MgCd5S4TeSe (Cm)

MgCd5S4TeSe was built from MgCd5S4Te2 (Cm; itself made from CdS by substitution) by replacing 50% of the Te by Se in an ordered pattern.

How was it computed?
Our DFT code relaxed the cell in HSE06, with our DFT code's soft PAW datasets, plane waves to 420 eV, Gaussian smearing of 0.02 eV, and energies, forces and stresses corrected to twice the k-points along each axis by r2SCAN's change. A copy was also relaxed with r2SCAN (our DFT code).

Computing times, on virtual CPUs of a shared AMD EPYC server
Method | k-points | One run
HSE06 (our DFT code) | 4×4×2 | 2.2 min on 2 CPUs
r2SCAN (our DFT code) | 6×6×3 | 3.6 min on 1 CPU
LAK (VASP) | 6×6×3 | not given
mBEEF (VASP) | 6×6×3 | not given
DD-RSH-CAM (VASP) | 4×4×2 | not given
One run is the wall time to compute the 12-atom cell from scratch, at fixed geometry with those k-points, plus any analysis of its bands, orbitals and charges, which differs between methods. One run of DD-RSH-CAM (VASP) leaves out the run for its permittivity. Semilocal runs correct the energies, forces and stresses of HSE06 (our DFT code) for a coarse k-mesh, and a single run's time leaves them out.

Spin-orbit coupling is left out of the properties listed below, though the crystal holds Te. The formation energy's elemental references include the S8 molecule. The HSE06 k-mesh is coarse, which can put its gap about 0.05 eV off.

Where are the atoms?
data_MgCd5S4TeSe
_symmetry_space_group_name_H-M 'Cm'
_symmetry_Int_Tables_number 8
_cell_length_a 15.679
_cell_length_b 4.251
_cell_length_c 10.117
_cell_angle_alpha 90
_cell_angle_beta 105.15
_cell_angle_gamma 90
loop_
_atom_site_label
_atom_site_fract_x
_atom_site_fract_y
_atom_site_fract_z
Mg1 0.5665 0 0.1335
S1 0.1515 0 0.1819
S2 0.7574 0 0.9048
S3 0.8159 0 0.5101
S4 0.1017 0 0.5634
Cd1 0.2737 0 0.0518
Cd2 0.6159 0 0.7084
Cd3 0.8735 0 0.7706
Cd4 0.9461 0 0.3996
Cd5 0.2246 0 0.4382
Se1 0.4315 0 0.2378
Te1 0.4877 0 0.854

What is known of its stability?
At 0 K, HSE06 finds no imaginary vibration at the zone centre. Its HSE06 energy of mixing from MgCd5S4Te2 and MgCd5S4Se2 in the Cm structure is +5 meV/atom.

What does the calculation predict?
Property | Method and value
Band gap (eV) | HSE06 gives 1.56, r2SCAN gives 1.14
Formation energy (eV/atom) | HSE06 gives −0.843, r2SCAN gives −0.873
Volume per atom (Å³) | HSE06 gives 27.12, r2SCAN gives 27.03

In HSE06 the gap is direct. PBEsol in the program GPAW disagrees on the band gap, giving 0.58 eV. PBEsol in our DFT code disagrees on the band gap, giving 0.64 eV.